Relaxed structures: RhMnSe4

In RhMnSe4, a fraction x of the Rh atoms was replaced by V. Every composition used one cell of 12 atoms with 2 of these sites, and the atoms and the lattice relaxed.

RhMnSe4 (P-1), spin-polarized, relaxed in rev-vdW-DF2 (VASP):
{"group": "P-1", "cell": {"a": 3.606, "b": 6.17, "c": 6.366, "alpha": 61.38, "beta": 73.62, "gamma": 89.94}, "sites": [["Mn", "1a", 0, 0, 0], ["Rh", "1e", 0.5, 0.5, 0], ["Se", "2i", 0.1291, 0.4598, 0.7404], ["Se", "2i", 0.3714, 0.0335, 0.258]]}
